Relaxed structures: GaAlSb2

In GaAlSb2, every Ga atom was replaced by B or In. Each began in the structure of GaAlSb2, and the atoms and the lattice relaxed within its symmetry.

BAlSb2 (P3m1), relaxed in PBEsol:
{"group": "P3m1", "cell": {"a": 3.969, "c": 6.797}, "sites": [["Al", "1a", 0, 0, 0.0074], ["B", "1b", "1/3", "2/3", 0.5029], ["Sb", "1a", 0, 0, 0.4002], ["Sb", "1b", "1/3", "2/3", 0.8392]]}
